Triclinic GaBAl6P8 from first principles

This crystal was built from GaAl3N4 (Cc; itself made from AlN by substitution) by replacing N by P, then replacing 50% of the Ga by B in an ordered pattern.

How was it computed?
The geometry is from r2SCAN (VASP, 520 eV cutoff). Single-point runs followed with the hybrid PBE0 (VASP). Values from PBEsol (VASP) follow a separate relaxation.

Computing times, on virtual CPUs of a shared Intel Xeon server
Method | k-points | One run
r2SCAN (VASP) | 4×4×4 | not given
PBEsol (VASP) | 4×4×4 | not given
r2SCAN+D3(BJ) (GPAW) | 4×4×4 | 7.9 min on 4 CPUs
PBE0 (VASP) | 2×2×2 | not given
One run is the wall time to compute the 16-atom cell from scratch, at fixed geometry with those k-points, plus any analysis of its bands, orbitals and charges, which differs between methods.

The formation energy's elemental references include orthorhombic P.

What does the calculation predict?
Method | Band gap (eV) | Formation energy (eV/atom) | Volume per atom (Å³) | Harmonic-mean hole mass (m_e)
r2SCAN | 1.66 | −0.598 | 19.23 | 0.35
PBE0 | 2.81 | n/a | n/a | n/a
PBEsol | 1.21 | −0.454 | 19.15 | 0.33

In r2SCAN the gap is nearly direct; the valence edge is mainly P p.

What is known of its stability?
At 0 K, the machine-learned potential PET-OMat-S finds no imaginary vibration in a supercell of 32 atoms. Its r2SCAN energy of mixing from GaAl3P4 and BAl3P4 in the Cc structure is +5 meV/atom.

Where are the atoms?
The crystal is triclinic (P1). Its primitive cell in fractional coordinates:
a, b, c = 7.58, 7.583, 6.55 Å; α, β, γ = 106.71°, 106.71°, 60.01°
P 0.4393 0.1895 0.1323
P 0.4688 0.668 0.1133
P 0.917 0.2201 0.1132
P 0.9178 0.6686 0.1099
P 0.1855 0.9344 0.6088
P 0.1871 0.4385 0.627
P 0.6887 0.9372 0.6269
P 0.6954 0.4438 0.6688
Al 0.2496 0.0002 0.9964
Al 0.25 0.5006 0.0028
Al 0.7504 0.0004 0.0025
Al 0.9955 0.7452 0.4898
Al 0.9917 0.2588 0.4991
Al 0.5043 0.2544 0.5119
B 0.7485 0.5005 0.9983
Ga 0.5104 0.7398 0.4989